Relaxed structures: Nb2WMoSi8

One point defect at a time was put into Nb2WMoSi8: Si vacancy (next to 4 Nb, 5 Si and 1 W); Si vacancy (next to 1 Mo, 1 Nb, 5 Si and 3 W); W-on-Si antisite (next to 1 Mo, 4 Nb and 5 Si). The perfect cell has 36 atoms. Its lattice was held, and the atoms relaxed.

Nb2WMoSi8 (Cmm2), relaxed in PBEsol:
{"group": "Cmm2", "cell": {"a": 4.571, "b": 7.986, "c": 9.124}, "sites": [["Mo", "2a", 0, 0, 0.4977], ["Nb", "2a", 0, 0, 0.0011], ["Nb", "2b", 0, 0.5, 0.7493], ["Si", "4e", 0, 0.1662, 0.2518], ["Si", "4e", 0, 0.1664, 0.7478], ["Si", "4e", 0, "1/3", 0.0016], ["Si", "4e", 0, 0.3338, 0.4989], ["W", "2b", 0, 0.5, 0.2518]]}

A neutral Si vacancy (next to 4 Nb, 5 Si and 1 W) in Nb2WMoSi8 (Cmm2), 36-atom cell, relaxed in r2SCAN:
35
Lattice="6.8871 3.9926 0 -6.8871 3.9926 0 0 0 9.1616" pbc="T T T"
Si -0.087 2.696 0.031
Nb 2.296 3.942 0.004
Si 0.011 5.324 0.027
Si 4.58 5.324 0.027
Si 2.296 6.627 0.041
Si -2.209 6.688 0.031
Si 0.056 1.327 2.274
Si -2.297 2.663 2.314
W -0.011 3.995 2.303
W 4.603 3.995 2.303
Si -2.352 5.319 2.274
Si 2.296 5.31 2.295
Si 0.002 6.655 2.314
Si 2.296 2.655 2.359
W -4.591 3.951 2.372
Si -4.591 2.666 4.554
Si 0.005 2.665 4.565
Si 4.587 2.665 4.565
Mo -2.285 3.988 4.567
Mo 2.296 3.992 4.557
Mo 6.876 3.988 4.567
Si -4.591 5.307 4.567
Si -0.004 5.314 4.564
Si 4.595 5.314 4.564
Si -2.288 2.662 6.839
Si 2.296 2.679 6.753
Nb -4.591 3.982 6.849
Si -0.007 6.655 6.839
Si 0.044 1.334 6.868
Nb 0.001 4.003 6.877
Nb 4.591 4.003 6.877
Si -2.339 5.326 6.868
Si 2.296 5.323 6.862
Nb 0.059 0.035 9.158
Nb -2.354 4.028 9.158

A neutral Si vacancy (next to 4 Nb, 5 Si and 1 W) in Nb2WMoSi8 (Cmm2), 36-atom cell, relaxed in PBEsol:
35
Lattice="6.8571 3.9928 0 -6.8571 3.9928 0 0 0 9.1236" pbc="T T T"
Si -0.07 2.69 0.026
Nb 2.286 3.955 0.003
Si 0.008 5.326 0.023
Si 4.563 5.326 0.023
Si 2.286 6.629 0.038
Si -2.216 6.683 0.026
Si 0.049 1.327 2.267
Si 2.286 2.646 2.322
Si -2.287 2.662 2.301
W -0.012 3.996 2.293
W 4.583 3.996 2.293
Si -2.335 5.32 2.267
Si 2.286 5.31 2.288
Si 0.001 6.655 2.301
W -4.571 3.952 2.36
Si -4.571 2.665 4.541
Si 0.006 2.664 4.548
Si 4.565 2.664 4.548
Mo -2.275 3.989 4.549
Mo 2.286 3.99 4.539
Mo 6.847 3.989 4.549
Si -0.002 5.316 4.549
Si 4.573 5.316 4.549
Si -4.571 5.313 4.55
Si 0.038 1.335 6.838
Si -2.278 2.663 6.816
Si 2.286 2.671 6.751
Nb -4.571 3.983 6.822
Nb 0.001 4.004 6.847
Nb 4.57 4.004 6.847
Si -2.323 5.328 6.838
Si 2.286 5.324 6.831
Si -0.007 6.656 6.816
Nb 0.06 0.036 9.12
Nb -2.345 4.029 9.12

A neutral Si vacancy (next to 1 Mo, 1 Nb, 5 Si and 3 W) in Nb2WMoSi8 (Cmm2), 36-atom cell, relaxed in r2SCAN:
35
Lattice="6.8871 3.9926 0 -6.8871 3.9926 0 0 0 9.1616" pbc="T T T"
Si 2.296 1.355 0.014
Si -4.591 2.667 0.047
Si -0.015 2.661 0.039
Nb -6.878 3.996 -0.001
Nb -2.305 3.996 -0.001
Si -2.281 6.654 0.039
Si 0.046 5.305 0.091
Si 4.545 5.305 0.091
Si 0.002 1.343 2.323
Si -2.369 2.64 2.332
Si 2.296 2.746 2.332
W -0.09 3.952 2.296
W 4.681 3.952 2.296
W -4.591 4.103 2.286
Si -2.298 5.336 2.323
Si 0.073 6.632 2.332
Si 2.296 6.631 4.417
Si 0.05 5.301 4.516
Si 4.541 5.301 4.516
Mo -0.005 0.004 4.581
Si 2.296 1.334 4.558
Si -0.011 2.664 4.559
Mo -2.29 3.996 4.581
Mo 2.296 3.972 4.62
Si -2.285 6.656 4.559
Si 0.001 1.33 6.839
Si -2.305 2.656 6.823
Si 2.296 2.669 6.825
Si -2.297 5.323 6.839
Si 2.296 5.322 6.84
Si 0.009 6.648 6.823
Nb -4.591 3.985 6.872
Nb -0.007 3.993 6.888
Nb 4.598 3.993 6.888
Nb 2.296 3.99 9.153

A neutral Si vacancy (next to 1 Mo, 1 Nb, 5 Si and 3 W) in Nb2WMoSi8 (Cmm2), 36-atom cell, relaxed in PBEsol:
35
Lattice="6.8571 3.9928 0 -6.8571 3.9928 0 0 0 9.1236" pbc="T T T"
Nb 0.008 0.004 0.001
Si 2.286 1.355 0.012
Si -0.015 2.66 0.034
Nb -2.294 3.997 0.001
Si -2.271 6.653 0.034
Si 0.04 5.309 0.076
Si 4.531 5.309 0.076
Si 2.286 6.652 0.063
Si 0 1.345 2.309
Si -2.376 2.633 2.316
Si 2.286 2.756 2.321
W -0.084 3.956 2.285
W 4.656 3.956 2.285
W -4.571 4.102 2.278
Si -2.285 5.337 2.309
Si 0.09 6.626 2.316
Si 2.286 6.624 4.398
Si 2.286 1.335 4.543
Si -0.01 2.663 4.542
Si 0.043 5.303 4.506
Si 4.529 5.303 4.506
Si -2.275 6.656 4.542
Mo -0.006 0.004 4.56
Mo -2.28 3.997 4.56
Mo 2.286 3.974 4.599
Si 0.003 1.33 6.814
Si -2.295 2.656 6.802
Si 2.286 2.669 6.805
Nb -4.571 3.984 6.842
Si -2.289 5.323 6.814
Si 2.286 5.325 6.815
Si 0.009 6.649 6.802
Nb -0.006 3.993 6.855
Nb 4.578 3.993 6.855
Nb 2.286 3.991 9.118

A neutral W-on-Si antisite (next to 1 Mo, 4 Nb and 5 Si) in Nb2WMoSi8 (Cmm2), 36-atom cell, relaxed in r2SCAN:
36
Lattice="6.8871 3.9926 0 -6.8871 3.9926 0 0 0 9.1616" pbc="T T T"
Si -2.29 1.342 0.038
Si -4.591 2.669 0.039
Si 0.001 2.65 0.032
Nb -2.287 3.994 0.031
Nb 2.296 3.988 0.006
Nb 6.879 3.994 0.031
Si -4.591 5.316 0.015
Si -0.005 5.334 0.038
Si -2.297 6.643 0.032
Si -0.012 1.325 2.31
Si -2.294 2.668 2.317
Si 2.296 2.664 2.287
W -4.591 3.991 2.31
W 0.011 3.995 2.318
W 4.58 3.995 2.318
Si -2.283 5.318 2.31
Si 2.296 5.328 2.303
Si -0.002 6.66 2.317
Si -4.591 2.714 4.527
Mo -2.278 4.001 4.55
Mo 2.296 3.963 4.537
Mo 6.869 4.001 4.55
Si -2.292 1.34 4.57
Si -0.004 2.652 4.556
Si -4.591 5.314 4.554
Si -0.003 5.332 4.57
Si -2.292 6.645 4.556
Si 2.296 2.628 6.846
W 2.296 5.301 6.793
Si 0.006 1.329 6.858
Si -2.277 2.682 6.858
Nb -4.591 4.007 6.858
Nb -0.011 3.977 6.866
Nb 4.602 3.977 6.866
Si -2.301 5.321 6.858
Si -0.019 6.675 6.858

A neutral W-on-Si antisite (next to 1 Mo, 4 Nb and 5 Si) in Nb2WMoSi8 (Cmm2), 36-atom cell, relaxed in PBEsol:
36
Lattice="6.8571 3.9928 0 -6.8571 3.9928 0 0 0 9.1236" pbc="T T T"
Si -2.279 1.344 0.037
Si -4.571 2.665 0.026
Si 0.003 2.651 0.029
Nb -2.278 3.995 0.032
Nb 2.286 3.992 0
Nb 6.85 3.995 0.032
Si -4.571 5.319 0.011
Si -0.007 5.337 0.037
Si -2.288 6.644 0.029
Si -0.012 1.326 2.301
Si -2.284 2.667 2.306
Si 2.286 2.662 2.272
W -4.571 3.991 2.299
W 0.011 3.995 2.31
W 4.561 3.995 2.31
Si -2.274 5.319 2.301
Si 2.286 5.329 2.289
Si -0.002 6.66 2.306
Si -4.571 2.713 4.508
Si -0.004 2.65 4.543
Mo -2.268 4.001 4.535
Mo 2.286 3.96 4.514
Mo 6.839 4.001 4.535
Si -4.571 5.316 4.538
Si -2.282 6.643 4.543
Si -2.282 1.342 4.555
Si -0.004 5.335 4.555
W 2.286 5.298 6.747
Si 0.005 1.33 6.833
Si 2.286 2.632 6.819
Si -2.27 2.68 6.839
Nb -4.571 4.005 6.829
Nb -0.011 3.978 6.839
Nb 4.583 3.978 6.839
Si -2.291 5.323 6.833
Si -0.015 6.673 6.839
